Relaxed structures: ScCuS2

Hydrostatic pressure was applied to ScCuS2. The atoms and the lattice relaxed at each pressure.

ScCuS2 (P3m1), at 1.5 GPa, relaxed in PBE (VASP):
{"group": "P3m1", "cell": {"a": 3.734, "c": 5.99}, "sites": [["Cu", "1b", "1/3", "2/3", 0.5999], ["S", "1b", "1/3", "2/3", 0.2217], ["S", "1c", "2/3", "1/3", 0.7384], ["Sc", "1a", 0, 0, 0.9971]]}

ScCuS2 (P3m1), at 3 GPa, relaxed in PBE (VASP):
{"group": "P3m1", "cell": {"a": 3.715, "c": 5.958}, "sites": [["Cu", "1b", "1/3", "2/3", 0.6003], ["S", "1b", "1/3", "2/3", 0.2224], ["S", "1c", "2/3", "1/3", 0.7378], ["Sc", "1a", 0, 0, 0.9967]]}

ScCuS2 (P3m1), at 6 GPa, relaxed in PBE (VASP):
{"group": "P3m1", "cell": {"a": 3.679, "c": 5.902}, "sites": [["Cu", "1b", "1/3", "2/3", 0.6011], ["S", "1b", "1/3", "2/3", 0.2236], ["S", "1c", "2/3", "1/3", 0.7366], ["Sc", "1a", 0, 0, 0.996]]}
